Relaxed structures: Hf3CuGa3

In Hf3CuGa3, one Hf atom in 18 (9-fold site) was replaced by Zr or Ta. All runs used one cell of 42 atoms, in which the atoms and the lattice relaxed.

Hf3CuGa3 (C2/m), relaxed in HSE12s:
{"group": "C2/m", "cell": {"a": 10.069, "b": 3.993, "c": 13.088, "beta": 109.44}, "sites": [["Cu", "4i", 0.2373, 0.5, 0.3941], ["Ga", "4i", 0.0261, 0.5, 0.2309], ["Ga", "4i", 0.1162, 0.5, 0.0737], ["Ga", "4i", 0.1325, 0.5, 0.5468], ["Hf", "4i", 0.0228, 0, 0.3749], ["Hf", "4i", 0.1064, 0, 0.9198], ["Hf", "4i", 0.2409, 0, 0.223]]}

Zr substituting for Hf (9-fold site) in Hf3CuGa3 (C2/m), 1 in 18, relaxed in r2SCAN:
42
Lattice="4.9921 -5.9539 -0.0091 4.9921 5.9539 -0.0091 -4.3104 0 12.3093" pbc="T T T"
Ga 5.838 -3.967 0.899
Ga 5.837 0 0.902
Hf 8.582 0 0.945
Ga 5.838 3.967 0.899
Hf 3.589 -1.983 0.963
Hf 3.589 1.983 0.963
Hf 6.426 -1.983 2.747
Hf 1.435 0 2.747
Hf 6.426 1.983 2.747
Ga 4.245 -3.967 2.824
Ga 4.241 0 2.833
Ga 4.245 3.967 2.824
Hf 3.604 -1.991 4.615
Zr -1.381 0 4.631
Hf 3.604 1.991 4.615
Cu 0.697 -1.995 4.803
Cu 5.66 0 4.806
Cu 0.697 1.995 4.803
Ga 1.684 -3.976 5.604
Ga 1.681 0 5.593
Ga 1.684 3.976 5.604
Ga 3.99 -3.965 6.698
Ga 3.977 0 6.696
Ga 3.99 3.965 6.698
Cu 4.984 -1.98 7.487
Cu -0.007 0 7.499
Cu 4.984 1.98 7.487
Hf 2.064 -1.983 7.675
Hf 7.059 0 7.673
Hf 2.064 1.983 7.675
Ga 1.432 -3.968 9.459
Hf -0.751 -1.985 9.546
Ga 1.432 0 9.46
Hf 4.242 0 9.54
Hf -0.751 1.985 9.546
Ga 1.432 3.968 9.459
Hf 2.088 -1.984 11.324
Hf -2.905 0 11.334
Hf 2.088 1.984 11.324
Ga -0.161 -3.967 11.389
Ga -0.161 0 11.389
Ga -0.161 3.967 11.389

Zr substituting for Hf (9-fold site) in Hf3CuGa3 (C2/m), 1 in 18, relaxed in PBEsol:
42
Lattice="4.9602 -5.92 -0.0052 4.9602 5.92 -0.0052 -4.2734 0 12.2368" pbc="T T T"
Ga 5.807 -3.944 0.897
Ga 5.806 0 0.9
Hf 8.53 0 0.948
Ga 5.807 3.944 0.897
Hf 3.568 -1.972 0.961
Hf 3.568 1.972 0.961
Hf 6.385 -1.971 2.738
Hf 1.425 0 2.736
Hf 6.385 1.971 2.738
Ga 4.212 -3.946 2.811
Ga 4.208 0 2.817
Ga 4.212 3.946 2.811
Hf 3.581 -1.98 4.591
Zr -1.371 0 4.605
Hf 3.581 1.98 4.591
Cu 0.696 -1.984 4.766
Cu 5.629 0 4.772
Cu 0.696 1.984 4.766
Ga 1.674 -3.954 5.579
Ga 1.669 0 5.569
Ga 1.674 3.954 5.579
Ga 3.975 -3.943 6.656
Ga 3.961 0 6.655
Ga 3.975 3.943 6.656
Cu 4.958 -1.969 7.458
Cu -0.001 0 7.466
Cu 4.958 1.969 7.458
Hf 2.06 -1.972 7.634
Hf 7.024 0 7.635
Hf 2.06 1.972 7.634
Ga 1.438 -3.945 9.41
Ga 1.437 0 9.411
Ga 1.438 3.945 9.41
Hf -0.736 -1.974 9.489
Hf 4.224 0 9.488
Hf -0.736 1.974 9.489
Ga -0.157 -3.944 11.327
Hf 2.081 -1.974 11.262
Hf -2.881 0 11.268
Ga -0.157 0 11.327
Hf 2.081 1.974 11.262
Ga -0.157 3.944 11.327

Zr substituting for Hf (9-fold site) in Hf3CuGa3 (C2/m), 1 in 18, relaxed in HSE06:
42
Lattice="5.0265 -5.9868 -0.0092 5.0265 5.9868 -0.0092 -4.3401 0 12.3417" pbc="T T T"
Ga 5.876 -3.991 0.901
Ga 5.875 0 0.899
Ga 5.876 3.991 0.901
Hf 3.606 -1.999 0.977
Hf 8.634 0 0.955
Hf 3.606 1.999 0.977
Hf 6.473 -1.994 2.74
Hf 1.446 0 2.746
Hf 6.473 1.994 2.74
Ga 4.277 -3.995 2.836
Ga 4.275 0 2.839
Ga 4.277 3.995 2.836
Hf 3.634 -2.002 4.62
Zr -1.382 0 4.643
Hf 3.634 2.002 4.62
Cu 0.687 -2.005 4.848
Cu 5.689 0 4.847
Cu 0.687 2.005 4.848
Ga 1.723 -3.998 5.593
Ga 1.718 0 5.586
Ga 1.723 3.998 5.593
Ga 3.993 -3.99 6.736
Ga 3.982 0 6.735
Ga 3.993 3.99 6.736
Cu 5.033 -1.992 7.473
Cu 0.009 0 7.49
Cu 5.033 1.992 7.473
Hf 2.074 -1.994 7.702
Hf 7.102 0 7.693
Hf 2.074 1.994 7.702
Ga 1.437 -3.992 9.482
Ga 1.436 0 9.488
Ga 1.437 3.992 9.482
Hf -0.758 -1.997 9.583
Hf 4.268 0 9.578
Hf -0.758 1.997 9.583
Hf 2.108 -2.003 11.345
Hf 2.108 2.003 11.345
Ga -0.161 -3.99 11.421
Hf -2.92 0 11.356
Ga -0.163 0 11.424
Ga -0.161 3.99 11.421

Zr substituting for Hf (9-fold site) in Hf3CuGa3 (C2/m), 1 in 18, relaxed in HSE12s:
42
Lattice="5.0364 -5.9926 -0.0084 5.0364 5.9926 -0.0084 -4.3468 0 12.3596" pbc="T T T"
Ga 5.887 -3.996 0.902
Ga 5.887 0 0.9
Ga 5.887 3.996 0.902
Hf 3.616 -2.002 0.982
Hf 8.654 0 0.962
Hf 3.616 2.002 0.982
Hf 6.493 -1.996 2.745
Hf 6.493 1.996 2.745
Ga 4.294 -3.999 2.842
Hf 1.457 0 2.75
Ga 4.292 0 2.844
Ga 4.294 3.999 2.842
Hf 3.636 -2.004 4.623
Zr -1.391 0 4.645
Hf 3.636 2.004 4.623
Cu 0.686 -2.006 4.863
Cu 5.7 0 4.861
Cu 0.686 2.006 4.863
Ga 1.731 -4.002 5.599
Ga 1.727 0 5.593
Ga 1.731 4.002 5.599
Ga 3.997 -3.994 6.749
Ga 3.988 0 6.748
Ga 3.997 3.994 6.749
Cu 5.046 -1.995 7.478
Cu 0.012 0 7.494
Cu 5.046 1.995 7.478
Hf 2.086 -1.996 7.718
Hf 7.123 0 7.71
Hf 2.086 1.996 7.718
Ga 1.433 -3.996 9.496
Ga 1.433 0 9.502
Ga 1.433 3.996 9.496
Hf -0.765 -1.998 9.598
Hf 4.271 0 9.593
Hf -0.765 1.998 9.598
Ga -0.159 -3.995 11.439
Hf 2.111 -2.005 11.359
Hf -2.927 0 11.368
Ga -0.161 0 11.443
Hf 2.111 2.005 11.359
Ga -0.159 3.995 11.439

Ta substituting for Hf (9-fold site) in Hf3CuGa3 (C2/m), 1 in 18, relaxed in r2SCAN:
42
Lattice="4.9903 -5.9155 -0.0022 4.9903 5.9155 -0.0022 -4.2919 0 12.2825" pbc="T T T"
Ga 5.826 -3.943 0.928
Ga 5.815 0 0.894
Ga 5.826 3.943 0.928
Hf 3.574 -1.99 0.982
Hf 8.564 0 0.953
Hf 3.574 1.99 0.982
Hf 6.443 -1.932 2.767
Hf 1.411 0 2.79
Ga 4.228 0 2.823
Hf 6.443 1.932 2.767
Ga 4.232 -3.972 2.856
Ga 4.232 3.972 2.856
Hf 3.607 -1.971 4.611
Ta -1.408 0 4.613
Hf 3.607 1.971 4.611
Cu 0.688 -1.968 4.806
Cu 5.68 0 4.782
Cu 0.688 1.968 4.806
Ga 1.709 -3.953 5.58
Ga 1.7 0 5.604
Ga 1.709 3.953 5.58
Ga 3.994 -3.974 6.66
Ga 4.012 0 6.684
Ga 3.994 3.974 6.66
Cu 5.011 -1.987 7.453
Cu 0.028 0 7.485
Cu 5.011 1.987 7.453
Hf 7.09 0 7.646
Hf 2.105 -1.976 7.675
Hf 2.105 1.976 7.675
Ga 1.439 -3.948 9.439
Ga 1.439 3.948 9.439
Hf -0.737 -1.975 9.515
Ga 1.445 0 9.453
Hf 4.249 0 9.524
Hf -0.737 1.975 9.515
Hf 2.103 -1.984 11.304
Hf -2.893 0 11.307
Hf 2.103 1.984 11.304
Ga -0.141 -3.942 11.374
Ga -0.16 0 11.376
Ga -0.141 3.942 11.374

Ta substituting for Hf (9-fold site) in Hf3CuGa3 (C2/m), 1 in 18, relaxed in PBEsol:
42
Lattice="4.9594 -5.8826 0.0011 4.9594 5.8826 0.0011 -4.2571 0 12.214" pbc="T T T"
Ga 5.795 -3.922 0.925
Ga 5.785 0 0.892
Ga 5.795 3.922 0.925
Hf 3.555 -1.978 0.978
Hf 8.513 0 0.958
Hf 3.555 1.978 0.978
Ga 4.202 -3.951 2.841
Hf 6.401 -1.924 2.757
Hf 1.406 0 2.777
Ga 4.198 0 2.809
Hf 6.401 1.924 2.757
Ga 4.202 3.951 2.841
Hf 3.584 -1.961 4.587
Ta -1.399 0 4.588
Hf 3.584 1.961 4.587
Cu 5.652 0 4.749
Cu 0.687 -1.957 4.77
Cu 0.687 1.957 4.77
Ga 1.698 -3.931 5.557
Ga 1.688 0 5.581
Ga 1.698 3.931 5.557
Ga 3.978 -3.95 6.623
Ga 3.997 0 6.643
Ga 3.978 3.95 6.623
Cu 4.984 -1.976 7.428
Cu 4.984 1.976 7.428
Cu 0.032 0 7.456
Hf 2.099 -1.964 7.636
Hf 7.054 0 7.613
Hf 2.099 1.964 7.636
Ga 1.443 -3.927 9.392
Ga 1.45 0 9.408
Ga 1.443 3.927 9.392
Hf -0.726 -1.964 9.464
Hf 4.231 0 9.472
Hf -0.726 1.964 9.464
Hf 2.095 -1.974 11.247
Hf -2.87 0 11.246
Hf 2.095 1.974 11.247
Ga -0.138 -3.922 11.314
Ga -0.156 0 11.317
Ga -0.138 3.922 11.314

Ta substituting for Hf (9-fold site) in Hf3CuGa3 (C2/m), 1 in 18, relaxed in HSE06:
42
Lattice="5.0231 -5.9483 -0.0023 5.0231 5.9483 -0.0023 -4.3203 0 12.3153" pbc="T T T"
Ga 5.864 -3.963 0.93
Ga 5.85 0 0.897
Hf 8.613 0 0.948
Ga 5.864 3.963 0.93
Hf 3.592 -2.003 0.999
Hf 3.592 2.003 0.999
Hf 6.493 -1.94 2.764
Hf 1.42 0 2.788
Ga 4.261 0 2.832
Hf 6.493 1.94 2.764
Ga 4.262 -4.004 2.866
Ga 4.262 4.004 2.866
Hf 3.637 -1.986 4.616
Ta -1.413 0 4.627
Hf 3.637 1.986 4.616
Cu 0.681 -1.977 4.848
Cu 5.707 0 4.817
Cu 0.681 1.977 4.848
Ga 1.738 -3.977 5.573
Ga 1.741 0 5.596
Ga 1.738 3.977 5.573
Ga 3.995 -3.998 6.696
Ga 4.023 0 6.722
Ga 3.995 3.998 6.696
Cu 5.055 -2.002 7.446
Cu 5.055 2.002 7.446
Cu 0.042 0 7.472
Hf 2.116 -1.984 7.701
Hf 7.125 0 7.67
Hf 2.116 1.984 7.701
Ga 1.444 -3.968 9.464
Ga 1.445 0 9.474
Ga 1.444 3.968 9.464
Hf -0.742 -1.985 9.55
Hf 4.272 0 9.569
Hf -0.742 1.985 9.55
Hf 2.12 -1.988 11.325
Hf -2.909 0 11.33
Hf 2.12 1.988 11.325
Ga -0.14 -3.96 11.408
Ga -0.166 0 11.412
Ga -0.14 3.96 11.408

Ta substituting for Hf (9-fold site) in Hf3CuGa3 (C2/m), 1 in 18, relaxed in HSE12s:
42
Lattice="5.0326 -5.9545 -0.0022 5.0326 5.9545 -0.0022 -4.328 0 12.3319" pbc="T T T"
Ga 5.873 -3.967 0.93
Ga 5.86 0 0.899
Ga 5.873 3.967 0.93
Hf 3.601 -2.005 1.003
Hf 8.632 0 0.954
Hf 3.601 2.005 1.003
Hf 6.511 -1.944 2.766
Hf 1.43 0 2.79
Ga 4.276 0 2.838
Hf 6.511 1.944 2.766
Ga 4.277 -4.009 2.872
Ga 4.277 4.009 2.872
Hf 3.638 -1.987 4.62
Ta -1.423 0 4.627
Hf 3.638 1.987 4.62
Cu 5.717 0 4.83
Cu 0.68 -1.979 4.86
Cu 0.68 1.979 4.86
Ga 1.745 -3.982 5.578
Ga 1.747 0 5.601
Ga 1.745 3.982 5.578
Ga 4 -4.004 6.705
Ga 4.028 0 6.734
Ga 4 4.004 6.705
Cu 5.066 -2.005 7.45
Cu 5.066 2.005 7.45
Cu 0.044 0 7.477
Hf 2.125 -1.988 7.712
Hf 7.143 0 7.686
Hf 2.125 1.988 7.712
Ga 1.441 -3.971 9.477
Ga 1.444 0 9.486
Ga 1.441 3.971 9.477
Hf -0.748 -1.986 9.564
Hf 4.277 0 9.583
Hf -0.748 1.986 9.564
Hf 2.122 -1.988 11.341
Hf -2.916 0 11.343
Hf 2.122 1.988 11.341
Ga -0.139 -3.964 11.424
Ga -0.163 0 11.428
Ga -0.139 3.964 11.424
